Relaxed structures: SnGe3S2Se2

A uniaxial stress strained SnGe3S2Se2 along [010]. Positive strain is tensile. Indices refer to the conventional cell of the ordered crystal (Pm). The atoms and the rest of the lattice relaxed, so that the only stress is the imposed one.

SnGe3S2Se2 (Pm), relaxed in rev-vdW-DF2 (VASP):
{"group": "Pm", "cell": {"a": 4.339, "b": 3.872, "c": 11.03, "beta": 90.44}, "sites": [["Ge", "1a", 0.5962, 0, 0.6357], ["Ge", "1a", 0.9007, 0, 0.1239], ["Ge", "1b", 0.1439, 0.5, 0.8808], ["S", "1a", 0.5049, 0, 0.8509], ["S", "1a", 0.9735, 0, 0.342], ["Se", "1b", 0.4987, 0.5, 0.1339], ["Se", "1b", 0.9958, 0.5, 0.6478], ["Sn", "1b", 0.3863, 0.5, 0.3849]]}

SnGe3S2Se2 (Pm), -2.4% uniaxial strain along [010], relaxed in rev-vdW-DF2 (VASP):
{"group": "Pm", "cell": {"a": 4.442, "b": 3.78, "c": 11.021, "beta": 90.35}, "sites": [["Ge", "1a", 0.6053, 0, 0.6343], ["Ge", "1a", 0.8926, 0, 0.1225], ["Ge", "1b", 0.1531, 0.5, 0.8825], ["S", "1a", 0.5083, 0, 0.8501], ["S", "1a", 0.97, 0, 0.3412], ["Se", "1b", 0.4973, 0.5, 0.1346], ["Se", "1b", 0.9985, 0.5, 0.6486], ["Sn", "1b", 0.3748, 0.5, 0.3861]]}

SnGe3S2Se2 (Pm), -1.2% uniaxial strain along [010], relaxed in rev-vdW-DF2 (VASP):
{"group": "Pm", "cell": {"a": 4.388, "b": 3.826, "c": 11.024, "beta": 90.4}, "sites": [["Ge", "1a", 0.5998, 0, 0.6351], ["Ge", "1a", 0.8974, 0, 0.1231], ["Ge", "1b", 0.1481, 0.5, 0.8817], ["S", "1a", 0.5063, 0, 0.8506], ["S", "1a", 0.9722, 0, 0.3416], ["Se", "1b", 0.4985, 0.5, 0.1343], ["Se", "1b", 0.9966, 0.5, 0.6482], ["Sn", "1b", 0.3812, 0.5, 0.3855]]}

SnGe3S2Se2 (Pm), +1.2% uniaxial strain along [010], relaxed in rev-vdW-DF2 (VASP):
{"group": "Pm", "cell": {"a": 4.293, "b": 3.919, "c": 11.04, "beta": 90.5}, "sites": [["Ge", "1a", 0.5931, 0, 0.6363], ["Ge", "1a", 0.903, 0, 0.1249], ["Ge", "1b", 0.1412, 0.5, 0.8799], ["S", "1a", 0.5044, 0, 0.8512], ["S", "1a", 0.9741, 0, 0.3426], ["Se", "1b", 0.4981, 0.5, 0.1336], ["Se", "1b", 0.9954, 0.5, 0.6473], ["Sn", "1b", 0.3907, 0.5, 0.3842]]}

SnGe3S2Se2 (Pm), +2.4% uniaxial strain along [010], relaxed in rev-vdW-DF2 (VASP):
{"group": "Pm", "cell": {"a": 4.246, "b": 3.966, "c": 11.046, "beta": 90.54}, "sites": [["Ge", "1a", 0.5892, 0, 0.637], ["Ge", "1a", 0.9062, 0, 0.1259], ["Ge", "1b", 0.1378, 0.5, 0.879], ["S", "1a", 0.5037, 0, 0.8515], ["S", "1a", 0.9748, 0, 0.3433], ["Se", "1b", 0.4979, 0.5, 0.1331], ["Se", "1b", 0.9946, 0.5, 0.6467], ["Sn", "1b", 0.3957, 0.5, 0.3835]]}

SnGe3S2Se2 (Pm), +2.4% uniaxial strain along [010], other dimensions held, relaxed in rev-vdW-DF2 (VASP):
{"group": "Pm", "cell": {"a": 4.339, "b": 3.966, "c": 11.03, "beta": 90.44}, "sites": [["Ge", "1a", 0.5959, 0, 0.6364], ["Ge", "1a", 0.9019, 0, 0.1256], ["Ge", "1b", 0.143, 0.5, 0.8794], ["S", "1a", 0.5002, 0, 0.8507], ["S", "1a", 0.9773, 0, 0.3431], ["Se", "1b", 0.5033, 0.5, 0.1337], ["Se", "1b", 0.9919, 0.5, 0.6477], ["Sn", "1b", 0.3867, 0.5, 0.3835]]}
